Computed properties of NaSe2F2 (C2/m)

NaSe2F2 was built from RbO2F2 (C2/m) by replacing Rb by Na, then replacing O by Se.

Method
r2SCAN: meta-GGA DFT (our DFT code), gave the structure
HSE06: hybrid DFT (our DFT code), relaxed for itself
PBEsol: plane-wave DFT (our DFT code), relaxed for itself

Computing times, on virtual CPUs of a shared AMD EPYC server
Method | k-points | One run
r2SCAN (our DFT code) | 10×10×5 | 54 s on 1 CPU
PBEsol (our DFT code) | 10×10×5 | 32 s on 1 CPU
r2SCAN+rVV10 (our DFT code) | 10×10×5 | 34 s on 1 CPU
HSE06 (our DFT code) | 8×8×4 | 68 s on 2 CPUs
One run is the wall time to compute the 5-atom cell from scratch, at fixed geometry with those k-points, plus any analysis of its bands, orbitals and charges, which differs between methods.

An atom moved by 0.9 Å as the cell relaxed, so its bonds may not be those that it was built with. The cell's proportions changed by 71% as it relaxed. A machine-learned potential finds that this structure, once disturbed, distorts and gains at least 109 meV per atom. HSE06 tends to make a metal's bands too wide and its moments too large, so a GGA is often nearer to measurement. The density of states is a broadened average over interpolated bands, and can be 20% or more from the value at the Fermi level itself.

Structure
The crystal is monoclinic (C2/m). Its primitive cell in POSCAR format:
NaSe2F2
1.0
3.3684 -1.6569 -0.5249
3.3684 1.6569 -0.5249
-1.8737 0 8.5731
Se F Na
2 2 1
Direct
0.3852 0.3852 0.3773
0.6148 0.6148 0.6227
0.4042 0.4042 0.1376
0.5958 0.5958 0.8624
0 0 0

Properties
Formation energy (eV/atom): r2SCAN gives −1.387, HSE06 gives −1.257, PBEsol gives −1.309
Volume per atom (Å³): r2SCAN gives 18.49, HSE06 gives 19.42, PBEsol gives 18.31
Bulk modulus (GPa): HSE06 gives 17, PBEsol gives 25
Density of states at E_F (states/eV per atom): r2SCAN gives 0.08, HSE06 gives 0.06, PBEsol gives 0.08

It has no band gap in r2SCAN, and the states at the Fermi level are mainly Se p. It has none in HSE06 either. rMS-RPBEl in the program VASP has no result, as its relaxation didn't settle in 14 steps. The machine-learned potential SevenNet-l3i5 has no result, as it relaxes the crystal to another structure.

Stability
At 0 K, r2SCAN finds it unstable, with imaginary vibration at the zone centre (down to 70i cm⁻¹), though local-orbital LDA in the program SIESTA finds no imaginary vibration at the zone centre.